Relaxed structures: Nb5Cr

Biaxial strain was applied to Nb5Cr in the (001) plane. Positive strain is tensile. The atoms and the rest of the lattice relaxed, so that the only stress is the imposed one.

Nb5Cr (Cmmm), -2% biaxial strain in the (001) plane, relaxed in r2SCAN (VASP):
{"group": "Cmmm", "cell": {"a": 4.611, "b": 13.059, "c": 3.303}, "sites": [["Cr", "2c", 0, 0.5, 0.5], ["Nb", "2a", 0, 0, 0], ["Nb", "4i", 0, 0.3433, 0], ["Nb", "4j", 0, 0.1657, 0.5]]}

Nb5Cr (Cmmm), -2% biaxial strain in the (001) plane, relaxed in PBEsol (VASP):
{"group": "Cmmm", "cell": {"a": 4.539, "b": 13.04, "c": 3.272}, "sites": [["Cr", "2c", 0, 0.5, 0.5], ["Nb", "2a", 0, 0, 0], ["Nb", "4i", 0, 0.3418, 0], ["Nb", "4j", 0, 0.1654, 0.5]]}

Nb5Cr (Cmmm), -1% biaxial strain in the (001) plane, relaxed in r2SCAN (VASP):
{"group": "Cmmm", "cell": {"a": 4.658, "b": 13.192, "c": 3.271}, "sites": [["Cr", "2c", 0, 0.5, 0.5], ["Nb", "2a", 0, 0, 0], ["Nb", "4i", 0, 0.3438, 0], ["Nb", "4j", 0, 0.1656, 0.5]]}

Nb5Cr (Cmmm), -1% biaxial strain in the (001) plane, relaxed in PBEsol (VASP):
{"group": "Cmmm", "cell": {"a": 4.586, "b": 13.173, "c": 3.24}, "sites": [["Cr", "2c", 0, 0.5, 0.5], ["Nb", "2a", 0, 0, 0], ["Nb", "4i", 0, 0.3423, 0], ["Nb", "4j", 0, 0.1653, 0.5]]}

Nb5Cr (Cmmm), +1% biaxial strain in the (001) plane, relaxed in r2SCAN (VASP):
{"group": "Cmmm", "cell": {"a": 4.753, "b": 13.459, "c": 3.202}, "sites": [["Cr", "2c", 0, 0.5, 0.5], ["Nb", "2a", 0, 0, 0], ["Nb", "4i", 0, 0.3447, 0], ["Nb", "4j", 0, 0.1655, 0.5]]}

Nb5Cr (Cmmm), +1% biaxial strain in the (001) plane, relaxed in PBEsol (VASP):
{"group": "Cmmm", "cell": {"a": 4.678, "b": 13.439, "c": 3.172}, "sites": [["Cr", "2c", 0, 0.5, 0.5], ["Nb", "2a", 0, 0, 0], ["Nb", "4i", 0, 0.3431, 0], ["Nb", "4j", 0, 0.1653, 0.5]]}

Nb5Cr (Cmmm), +2% biaxial strain in the (001) plane, relaxed in r2SCAN (VASP):
{"group": "Cmmm", "cell": {"a": 4.8, "b": 13.592, "c": 3.169}, "sites": [["Cr", "2c", 0, 0.5, 0.5], ["Nb", "2a", 0, 0, 0], ["Nb", "4i", 0, 0.3449, 0], ["Nb", "4j", 0, 0.1656, 0.5]]}

Nb5Cr (Cmmm), +2% biaxial strain in the (001) plane, relaxed in PBEsol (VASP):
{"group": "Cmmm", "cell": {"a": 4.724, "b": 13.572, "c": 3.141}, "sites": [["Cr", "2c", 0, 0.5, 0.5], ["Nb", "2a", 0, 0, 0], ["Nb", "4i", 0, 0.3433, 0], ["Nb", "4j", 0, 0.1655, 0.5]]}

Nb5Cr (Cmmm), +2% biaxial strain in the (001) plane, other dimensions held, relaxed in r2SCAN (VASP):
{"group": "Cmmm", "cell": {"a": 4.8, "b": 13.592, "c": 3.236}, "sites": [["Cr", "2c", 0, 0.5, 0.5], ["Nb", "2a", 0, 0, 0], ["Nb", "4i", 0, 0.3453, 0], ["Nb", "4j", 0, 0.1653, 0.5]]}

Nb5Cr (Cmmm), +2% biaxial strain in the (001) plane, other dimensions held, relaxed in PBEsol (VASP):
{"group": "Cmmm", "cell": {"a": 4.724, "b": 13.572, "c": 3.206}, "sites": [["Cr", "2c", 0, 0.5, 0.5], ["Nb", "2a", 0, 0, 0], ["Nb", "4i", 0, 0.3435, 0], ["Nb", "4j", 0, 0.1652, 0.5]]}
